Crystal record: NaLi2BiI6 (R3)

This crystal was derived from NaLi2BiBr6 (R3) by replacing Br by I.

How was it computed?
Our DFT code relaxed the cell in HSE06, with our DFT code's soft PAW datasets, plane waves to 420 eV, Gaussian smearing of 0.02 eV. That geometry also served for rSCAN (GPAW). A copy was also relaxed with r2SCAN (our DFT code) and the machine-learned potential PET-OMat-S.

Computing times, on virtual CPUs of a shared AMD EPYC server
Method | k-points | One run
HSE06 (our DFT code) | 5×5×5 | 2.9 min on 8 CPUs
r2SCAN (our DFT code) | 5×5×5 | 1.7 min on 1 CPU
rSCAN (GPAW) | 5×5×5 | not given
TASK (VASP) | 5×5×5 | not given
DD-RSH-CAM (our DFT code) | 3×3×3 | 98 s on 2 CPUs
HSE06+BSE (VASP) | 4×4×4 | not given
PET-OMat-S | n/a | under 1 s on 1 CPU
One run is the wall time to compute the 10-atom cell from scratch, at fixed geometry with those k-points, plus any analysis of its bands, orbitals and charges, which differs between methods. One run of DD-RSH-CAM (our DFT code) leaves out the run for its permittivity. The time of a method with +BSE in its name includes its semilocal bands and screening, but not the run whose gap it borrows.

Spin-orbit coupling is left out of the properties listed below, though the crystal holds Bi and I. The formation energy's elemental references include the I2 molecule.

Where are the atoms?
Trigonal, R3 (No. 146, hexagonal axes), with a = 7.697 Å, c = 21.111 Å
Li 3a (0, 0, 0.1906), 3a (0, 0, 0.7038)
Na 3a (0, 0, 0.0032)
I 9b (0.3240, 0.0114, 0.1065), 9b (0.2990, 0.3405, 0.2715)
Bi 3a (0, 0, 0.5148)

Na has 6 I at 3.17 to 3.28 Å; Li has 6 I at 2.95 to 3.17 Å; Bi has 6 I at 3.05 to 3.12 Å.

What is known of its stability?
At 0 K, HSE06 finds no imaginary vibration at the zone centre.

What does the calculation predict?
Property | Method and value
Band gap (eV) | HSE06 gives 3.51, r2SCAN gives 3.06, rSCAN gives 3.06
Formation energy (eV/atom) | HSE06 gives −1.077, r2SCAN gives −1.180, PET-OMat-S gives −1.027
Volume per atom (Å³) | HSE06 gives 36.11, r2SCAN gives 36.12, PET-OMat-S gives 36.78
Bulk modulus (GPa) | PET-OMat-S gives 15
Harmonic-mean hole mass (m_e) | r2SCAN gives 1.48
Shear modulus (GPa) | PET-OMat-S gives 7

Excitons were added by the Bethe-Salpeter equation (HSE06+BSE, in VASP), on PBEsol bands moved rigidly to the gap of HSE06. In tests, such excitons' binding energies lay up to 35% above those of published calculations. The ions are held still. In a polar crystal their screening weakens the real binding, at times severalfold if it is well under 1 eV. The equation's k-mesh and limited bands can put its refractive index 5% off, or 10% near the absorption edge. HSE06's gap is often 1 to 3 eV too narrow in a wide-gap crystal, and about 1 eV in a thin film, which puts the excitons too low by as much, and an index up to 15% too high. In HSE06+BSE, the lowest direct exciton's binding energy is 0.54 eV, the lowest bright exciton's energy is 3.00 eV and the mean refractive index at 589 nm is 2.63. The binding energy counts from the smallest direct gap, and that exciton is bright.